Hexagonal HfPtGa from first principles

HfPtGa was derived from TiPtGa (P63/mmc) by replacing Ti by Hf.

The geometry is from r2SCAN (our DFT code, 500 eV cutoff) under symmetry constraints. Values from the hybrid HSE06 (our DFT code) and PBEsol (our DFT code) follow a separate relaxation.

Computing times, on virtual CPUs of a shared AMD EPYC server
Method | k-points | One run
r2SCAN (our DFT code) | 10×10×7 | 51 s on 1 CPU
r2SCAN (VASP) | 10×10×7 | not given
PBEsol (our DFT code) | 10×10×7 | 38 s on 1 CPU
r2SCAN+SOC (our DFT code) | 10×10×7 | 86 s on 1 CPU
HSE06 (our DFT code) | 8×8×6 | 39 s on 6 CPUs
HISS+SOC (our DFT code) | 8×8×6 | 1.9 min on 16 CPUs
One run is the wall time to compute the 6-atom cell from scratch, at fixed geometry with those k-points, plus any analysis of its bands, orbitals and charges, which differs between methods.

A machine-learned potential finds that this structure, once disturbed, distorts and gains at least 15 meV per atom. HSE06 tends to make a metal's bands too wide and its moments too large, so a GGA is often nearer to measurement. The density of states is a broadened average over interpolated bands, and can be 20% or more from the value at the Fermi level itself.

The crystal is hexagonal (P63/mmc). Its primitive cell in fractional coordinates:
a, b, c = 4.434, 4.434, 5.925 Å; α, β, γ = 90°, 90°, 120°
Hf 0 0 0
Hf 0 0 0.5
Ga 0.3333 0.6667 0.75
Ga 0.6667 0.3333 0.25
Pt 0.3333 0.6667 0.25
Pt 0.6667 0.3333 0.75

Property | Method and value
Formation energy (eV/atom) | r2SCAN gives −0.933, HSE06 gives −0.993, PBEsol gives −0.898
Volume per atom (Å³) | r2SCAN gives 16.81, HSE06 gives 16.93, PBEsol gives 16.49
Bulk modulus (GPa) | HSE06 gives 160, PBEsol gives 173
Density of states at E_F (states/eV per atom) | r2SCAN gives 0.54, HSE06 gives 0.50, PBEsol gives 0.51
Shear modulus (GPa) | PBEsol gives 63
Debye temperature from elasticity (K) | PBEsol gives 271

It has no band gap in r2SCAN. It has none in HSE06 or HISS+SOC either.

At 0 K, r2SCAN finds no imaginary vibration at the zone centre, though the machine-learned potential MACE-MPA-0 finds it unstable, with imaginary vibration at the zone centre (down to 61i cm⁻¹).